Relaxed structures: Ca2Al2O5

The amount of As in Ca2Al2O5 was varied, by putting it in place of one O atom (site 1 of 3) in cells of 36 and 18 atoms. In each cell the atoms and the lattice relaxed.

As substituting for O (site 1 of 3) in Ca2Al2O5 (Ima2), 5% As, spin-polarized, relaxed in HSE06:
36
Lattice="0 5.3368 5.2841 0 5.3164 -5.2624 -7.5718 -2.6582 2.6312" pbc="T T T"
Ca -5.859 2.808 -2.741
Ca -1.713 2.808 -2.741
O -2.2 5.055 -2.73
O -0.057 6.638 -1.356
O -3.786 6.073 -0.664
Ca -5.947 5.344 -0.152
Ca -1.625 5.344 -0.152
O -2.08 8.159 -0.059
Al -7.278 2.691 0.003
Al -0.294 2.691 0.003
O -5.4 2.998 -0.036
O -2.172 2.998 -0.036
Al -3.786 7.683 0.156
Al -3.786 2.42 0.395
O -7.493 1.342 1.298
O -0.079 1.342 1.298
O -0.038 6.686 1.283
O -3.786 7.346 1.921
O -3.786 2.133 2.162
O -5.442 5.104 2.233
O -2.13 5.104 2.233
O -5.372 -0.261 2.532
Al -3.786 5.674 2.486
Al -7.355 5.305 2.556
Al -0.217 5.305 2.556
Ca -5.961 2.733 2.75
Ca -1.611 2.733 2.75
Al -3.786 0.432 2.808
O -7.515 1.321 3.907
O -7.263 6.649 3.948
O -0.309 6.649 3.948
As -3.786 5.55 4.801
O -5.492 2.842 5.203
Ca -6.243 5.094 5.495
Ca -1.329 5.094 5.495
O -7.534 1.37 6.545

As substituting for O (site 1 of 3) in Ca2Al2O5 (Ima2), 5% As, spin-polarized, relaxed in PBEsol:
36
Lattice="0 5.3245 5.283 0 5.304 -5.2611 -7.5144 -2.652 2.6305" pbc="T T T"
Ca -5.818 2.794 -2.72
Ca -1.696 2.794 -2.72
O -2.147 5.047 -2.726
O -0.087 6.623 -1.356
O -3.757 6.075 -0.657
O -5.371 2.968 -0.058
O -2.143 2.968 -0.058
Ca -5.897 5.315 -0.125
Ca -1.618 5.315 -0.125
Al -7.292 2.683 0
Al -0.222 2.683 0
O -2.012 8.137 -0.037
Al -3.757 7.704 0.159
Al -3.757 2.367 0.369
O -7.435 1.349 1.305
O -0.08 1.349 1.305
O -0.041 6.673 1.285
O -3.757 7.352 1.938
O -3.757 2.131 2.155
O -5.418 5.088 2.23
O -2.097 5.088 2.23
O -5.367 -0.257 2.535
Al -3.757 5.655 2.486
Al -7.393 5.298 2.562
Al -0.122 5.298 2.562
Ca -5.92 2.756 2.709
Ca -1.595 2.756 2.709
Al -3.757 0.429 2.807
O -7.428 1.319 3.905
O -7.243 6.637 3.95
O -0.272 6.637 3.95
As -3.757 5.433 4.808
O -5.503 2.833 5.224
Ca -6.21 5.124 5.468
Ca -1.304 5.124 5.468
O -7.474 1.369 6.546

As substituting for O (site 1 of 3) in Ca2Al2O5 (Ima2), 5% As, spin-polarized, relaxed in r2SCAN:
36
Lattice="0 5.3297 5.2844 0 5.309 -5.2624 -7.5684 -2.6545 2.6312" pbc="T T T"
Ca -5.861 2.799 -2.738
Ca -1.707 2.799 -2.738
O -2.19 5.056 -2.727
O -0.06 6.629 -1.357
O -3.784 6.066 -0.659
Ca -5.944 5.338 -0.146
Ca -1.625 5.338 -0.146
O -2.065 8.138 -0.051
Al -7.29 2.687 0
Al -0.278 2.687 0
O -5.402 2.987 -0.038
O -2.167 2.987 -0.038
Al -3.784 7.68 0.159
Al -3.784 2.41 0.39
O -7.49 1.342 1.299
O -0.078 1.342 1.299
O -0.037 6.676 1.283
O -3.784 7.343 1.926
O -3.784 2.133 2.162
O -5.444 5.1 2.235
O -2.124 5.1 2.235
O -5.379 -0.253 2.536
Al -3.784 5.665 2.489
Al -7.374 5.298 2.557
Al -0.194 5.298 2.557
Ca -5.96 2.73 2.735
Ca -1.608 2.73 2.735
Al -3.784 0.432 2.814
O -7.508 1.32 3.905
O -7.271 6.641 3.948
O -0.297 6.641 3.948
As -3.784 5.527 4.801
O -5.504 2.829 5.211
Ca -6.237 5.098 5.485
Ca -1.331 5.098 5.485
O -7.531 1.367 6.545

As substituting for O (site 1 of 3) in Ca2Al2O5 (Ima2), 10% As, spin-polarized, relaxed in HSE06:
18
Lattice="0 -0.0062 -5.244 0 -5.2322 -0.0098 -7.8699 2.6192 2.6269" pbc="T T T"
O -3.935 -3.083 -3.191
O -5.719 0.024 -2.894
O -2.151 0.024 -2.894
Al -3.935 0.365 -2.879
Ca -6.108 -2.505 -2.617
Ca -1.762 -2.505 -2.617
O -0.01 -3.881 -1.367
O -7.86 1.352 -1.358
O -7.753 -1.247 -1.345
O -0.116 -1.247 -1.345
As -3.935 -0.34 -0.461
O -5.733 -2.768 -0.048
O -2.137 -2.768 -0.048
Al -7.853 -2.561 -0.042
Al -0.017 -2.561 -0.042
Ca -6.473 0.138 0.058
Ca -1.397 0.138 0.058
Al -3.935 -2.762 0.273

As substituting for O (site 1 of 3) in Ca2Al2O5 (Ima2), 10% As, spin-polarized, relaxed in PBEsol:
18
Lattice="0 0.0012 -5.2239 0 -5.224 -0.0025 -7.8553 2.6114 2.6132" pbc="T T T"
O 0 -1.258 -3.968
O -3.928 -3.063 -3.161
O -5.734 0.047 -2.861
O -2.121 0.047 -2.861
Al -3.928 0.362 -2.869
Al -0.001 -5.167 -2.654
Ca -6.104 -2.511 -2.609
Ca -1.751 -2.511 -2.609
O 0 -3.871 -1.357
O -7.743 -1.242 -1.339
O -0.113 -1.242 -1.339
As -3.928 -0.347 -0.442
O -5.734 -2.765 -0.051
O -2.122 -2.765 -0.051
Al 0.001 -2.556 -0.041
Ca -6.462 0.14 0.043
Ca -1.393 0.14 0.043
Al -3.928 -2.774 0.264

As substituting for O (site 1 of 3) in Ca2Al2O5 (Ima2), 10% As, spin-polarized, relaxed in r2SCAN:
18
Lattice="0 -0.0035 -5.2363 0 -5.2262 -0.0072 -7.8792 2.6149 2.6217" pbc="T T T"
O -3.94 -3.075 -3.182
O -5.734 0.033 -2.878
O -2.145 0.033 -2.878
Al -3.94 0.364 -2.868
Ca -6.123 -2.511 -2.621
Ca -1.757 -2.511 -2.621
O -0.007 -3.875 -1.364
O -7.872 1.351 -1.357
O -7.77 -1.246 -1.343
O -0.109 -1.246 -1.343
As -3.94 -0.334 -0.449
O -5.745 -2.76 -0.044
O -2.135 -2.76 -0.044
Al -7.866 -2.559 -0.043
Al -0.013 -2.559 -0.043
Ca -6.476 0.133 0.047
Ca -1.403 0.133 0.047
Al -3.94 -2.758 0.27
